Relaxed structures: GeSi3O8

The amount of B in GeSi3O8 was varied, by putting it in place of one Si atom (site 1 of 2) in cells of 48 and 24 atoms. In each cell the atoms and the lattice relaxed.

B substituting for Si (site 1 of 2) in GeSi3O8 (P2/m), 8.33% B, relaxed in PBE (VASP):
48
Lattice="4.3072 5.4821 -0.0135 4.3072 -5.4821 -0.0135 -4.2803 0 -8.653" pbc="T T T"
O -1.259 -2.741 -7.767
O 3.048 -0.004 -7.78
O -1.261 -0.003 -7.739
O -1.261 2.74 -7.739
O 0.795 -4.113 -7.275
O 0.817 -1.389 -7.252
O 0.817 4.127 -7.252
O 0.814 1.369 -7.212
Si -0.023 -2.747 -6.463
Si 4.284 0.002 -6.476
Si 0.056 -0.033 -6.437
Si 0.056 2.77 -6.437
O 3.463 1.369 -5.65
O -0.805 -1.387 -5.613
O 3.502 -1.358 -5.626
O -0.883 1.369 -5.638
B 2.08 -4.113 -5.225
O 1.402 -2.852 -5.222
O 5.709 0.107 -5.235
O 1.335 -0.026 -5.144
O 1.335 2.764 -5.144
Si 2.22 -1.425 -4.266
Si 2.151 1.369 -4.324
Si 2.22 4.163 -4.266
O 3.085 -2.625 -3.476
O -1.222 -0.12 -3.462
O 2.982 0.018 -3.511
O 2.982 2.72 -3.511
O 5.189 -1.319 -3.057
O 0.882 -1.426 -3.043
O 0.847 1.369 -3.046
O 5.083 1.369 -2.967
Si 4.285 -2.724 -2.28
Si -0.022 -0.021 -2.266
Si 4.319 0.04 -2.235
Si 4.319 2.697 -2.235
O 3.525 -4.113 -1.425
O 3.548 -1.339 -1.391
O 3.476 1.369 -1.35
O 3.548 4.076 -1.391
O 5.568 -2.737 -0.912
O 1.261 -0.008 -0.899
O 5.585 -0.003 -0.876
O 5.585 2.74 -0.876
Ge 6.482 1.369 -0.052
Ge 2.168 -1.358 -0.025
Ge 6.475 -1.387 -0.038
Ge 2.15 1.369 -0.026

B substituting for Si (site 1 of 2) in GeSi3O8 (P2/m), 16.7% B, relaxed in PBE (VASP):
24
Lattice="-4.3046 -2.7463 0.0023 4.3046 -2.7463 -0.0023 -0.0041 2.7463 8.7147" pbc="T T T"
Ge 2.119 -4.115 0.032
Ge 2.126 -1.368 0.021
O -1.287 -2.74 0.869
O 3.017 -2.742 0.867
O 0.77 -1.368 1.293
O 0.736 -4.115 1.398
Si -0.002 -2.718 2.249
Si -0.002 -0.019 2.249
O -0.841 -1.368 2.949
O 3.421 -1.368 3.082
O 1.22 -2.664 3.452
O 1.22 -0.072 3.452
Si 2.005 -1.368 4.194
O -1.376 -2.633 5.242
B -2.041 -1.368 5.228
O -1.376 -0.104 5.242
O 0.848 -1.368 5.646
O -3.406 -1.368 5.655
Si 0.012 -2.725 6.496
Si 0.012 -0.011 6.496
O -0.766 1.378 7.248
O -0.778 -1.368 7.314
O -3.009 0.014 7.776
O 1.295 -0.004 7.774
